Crystal record: Ba4Zr2TiNbO12 (I4/mmm)

This crystal was modelled from Ba2ZrTiO6 (Amm2; itself made from BaTiO3 by substitution) by replacing 50% of the Ti by Nb in an ordered pattern.

How was it computed?
Quantum ESPRESSO relaxed the cell in PBE, with GBRV 1.5 ultrasoft PBE pseudopotentials, cutoffs of 40 Ry for the orbitals and 320 Ry for the density, and Gaussian smearing of 0.1 eV. A copy was also relaxed with the machine-learned potential SevenNet-0.

Computing times, on virtual CPUs of a shared server
Method | k-points | One run
PBE (Quantum ESPRESSO) | 6×6×6 | 3.2 min on 8 CPUs
SevenNet-0 | n/a | under 1 s on 1 CPU
One run is the wall time to compute the 20-atom cell from scratch, at fixed geometry with those k-points, plus any analysis of its bands, orbitals and charges, which differs between methods.

The density of states is a broadened average over interpolated bands, and can be 20% or more from the value at the Fermi level itself. The orbitals' densities at the program's own Fermi level add up to more than the PBE density of states. Two such values in three are over 10% too low, and some by half.

What does the calculation predict?
Property | PBE | SevenNet-0
Formation energy (eV/atom) | −3.118 | −3.117
Volume per atom (Å³) | 14.37 | 14.59
Bulk modulus (GPa) | n/a | 149
Density of states within 0.4 eV of E_F (states/eV per atom) | 0.18 | n/a

It has no band gap in PBE, and the states at the Fermi level are mainly Ti d, Nb d and Zr d.

What is known of its stability?
At 0 K, SevenNet-0 finds it unstable, with imaginary vibration at the zone centre (down to 146i cm⁻¹). Its PBE energy of mixing from Ba2ZrTiO6 and Ba2ZrNbO6 in the P4/mmm structure is −5 meV/atom.

Where are the atoms?
Tetragonal, I4/mmm (No. 139), with a = 8.303 Å, c = 8.336 Å
O 4d (0, 1/2, 1/4), 8i (0, 0.244, 0), 8j (0, 0.243, 1/2), 4e (0, 0, 0.246)
Nb 2a (0, 0, 0)
Ti 2b (0, 0, 1/2)
Zr 4c (0, 1/2, 0)
Ba 8f (1/4, 1/4, 1/4)